Relaxed structures: Ga2NAs

The amount of Si in Ga2NAs was varied, by putting it in place of one As atom (site 4 of 4) in cells of 32 and 16 atoms. In each cell the atoms and the lattice relaxed.

Ga2NAs (Cm), relaxed in PBE:
{"group": "Cm", "cell": {"a": 13.512, "b": 3.631, "c": 12.553, "beta": 117.7}, "sites": [["As", "2a", 0.1836, 0.5, 0.4961], ["As", "2a", 0.1944, 0.5, 0.0146], ["As", "2a", 0.4204, 0.5, 0.7862], ["As", "2a", 0.4422, 0, 0.076], ["Ga", "2a", 0.0302, 0, 0.2162], ["Ga", "2a", 0.2186, 0.5, 0.7033], ["Ga", "2a", 0.2356, 0, 0.9219], ["Ga", "2a", 0.2661, 0.5, 0.2351], ["Ga", "2a", 0.277, 0, 0.4558], ["Ga", "2a", 0.4799, 0, 0.4036], ["Ga", "2a", 0.4967, 0.5, 0.6405], ["Ga", "2a", 0.4987, 0, 0.9226], ["N", "2a", 0.1663, 0, 0.7422], ["N", "2a", 0.2095, 0, 0.2766], ["N", "2a", 0.4358, 0.5, 0.317], ["N", "2a", 0.4452, 0, 0.5424]]}

Si substituting for As (site 4 of 4) in Ga2NAs (Cm), 25% Si, relaxed in PBE:
16
Lattice="0 -3.4999 0 -6.5575 1.7499 -0.1649 -1.0432 1.7499 -11.697" pbc="T T T"
Ga -1.504 0 -11.023
Ga -4.157 1.75 -10.495
As -1.16 -1.75 -9.301
N -4.543 1.75 -8.606
Ga -5.562 0 -8.326
Ga -2.88 -1.75 -7.454
N -2.82 0 -6.361
As -6.232 0 -6.024
Ga -1.156 0 -5.28
Ga -4.13 0 -4.839
N -4.059 -1.75 -3.841
N -1.315 0 -3.305
Ga -2.326 -1.75 -2.785
Ga -5.903 1.75 -2.738
As -5.186 0 -1.121
Si -2.693 -1.75 -0.348
